Relaxed structures: SnCuO2

Sheets with different numbers of (001) layers were taken from layered SnCuO2, stacked as in the bulk. Each sheet stands free in vacuum, and its atoms and in-plane lattice relaxed.

SnCuO2 (P4mm), relaxed in rVV10 (doubtful):
{"group": "P4mm", "cell": {"a": 3.883, "c": 4.208}, "sites": [["Cu", "1b", 0.5, 0.5, 0.8655], ["O", "2c", 0, 0.5, 0.9497], ["Sn", "1a", 0, 0, 0.2351]]}

A sheet of SnCuO2 (P4mm), 1 layer, relaxed in rVV10:
4
Lattice="3.8465 0 0 0 3.8465 0 0 0 14.5489" pbc="T T F"
Cu 1.923 1.923 6.48
O 1.923 0 6.857
O 0 1.923 6.857
Sn 0 0 8.06
